Relaxed structures: N

Hydrostatic pressure was applied to N. The atoms and the lattice relaxed at each pressure.

N (P42/mnm), relaxed in HSE06+D3 (VASP) (doubtful: two programs disagree under rVV10):
{"group": "P4_2/mnm", "cell": {"a": 3.981, "c": 5.305}, "sites": [["N", "4f", 0.0979, 0.0979, 0]]}

N (P42/mnm), relaxed in rVV10 (our DFT code) (doubtful: two programs disagree under rVV10):
{"group": "P4_2/mnm", "cell": {"a": 3.911, "c": 5.162}, "sites": [["N", "4f", 0.0998, 0.0998, 0]]}

N (P42/mnm), relaxed in r2SCAN+D3(BJ) (our DFT code) (doubtful: two programs disagree under rVV10):
{"group": "P4_2/mnm", "cell": {"a": 4.028, "c": 5.201}, "sites": [["N", "4f", 0.0959, 0.0959, 0]]}

N (P42/mnm), at 1 GPa, relaxed in HSE06+D3 (VASP) (doubtful: two programs disagree under rVV10):
{"group": "P4_2/mnm", "cell": {"a": 3.774, "c": 5.078}, "sites": [["N", "4f", 0.1032, 0.1032, 0]]}

N (P42/mnm), at 1 GPa, relaxed in rVV10 (our DFT code) (doubtful: two programs disagree under rVV10):
{"group": "P4_2/mnm", "cell": {"a": 3.715, "c": 4.933}, "sites": [["N", "4f", 0.105, 0.105, 0]]}

N (P42/mnm), at 1 GPa, relaxed in r2SCAN+D3(BJ) (our DFT code) (doubtful: two programs disagree under rVV10):
{"group": "P4_2/mnm", "cell": {"a": 3.771, "c": 4.925}, "sites": [["N", "4f", 0.1024, 0.1024, 0]]}

N (P42/mnm), at 2 GPa, relaxed in HSE06+D3 (VASP) (doubtful: two programs disagree under rVV10):
{"group": "P4_2/mnm", "cell": {"a": 3.669, "c": 4.925}, "sites": [["N", "4f", 0.1061, 0.1061, 0]]}

N (P42/mnm), at 2 GPa, relaxed in rVV10 (our DFT code) (doubtful: two programs disagree under rVV10):
{"group": "P4_2/mnm", "cell": {"a": 3.616, "c": 4.813}, "sites": [["N", "4f", 0.1079, 0.1079, 0]]}

N (P42/mnm), at 2 GPa, relaxed in r2SCAN+D3(BJ) (our DFT code) (doubtful: two programs disagree under rVV10):
{"group": "P4_2/mnm", "cell": {"a": 3.654, "c": 4.802}, "sites": [["N", "4f", 0.1057, 0.1057, 0]]}

N (P42/mnm), at 4 GPa, relaxed in HSE06+D3 (VASP) (doubtful: two programs disagree under rVV10):
{"group": "P4_2/mnm", "cell": {"a": 3.536, "c": 4.746}, "sites": [["N", "4f", 0.11, 0.11, 0]]}

N (P42/mnm), at 4 GPa, relaxed in rVV10 (our DFT code) (doubtful: two programs disagree under rVV10):
{"group": "P4_2/mnm", "cell": {"a": 3.493, "c": 4.665}, "sites": [["N", "4f", 0.1116, 0.1116, 0]]}

N (P42/mnm), at 4 GPa, relaxed in r2SCAN+D3(BJ) (our DFT code) (doubtful: two programs disagree under rVV10):
{"group": "P4_2/mnm", "cell": {"a": 3.515, "c": 4.654}, "sites": [["N", "4f", 0.1098, 0.1098, 0]]}
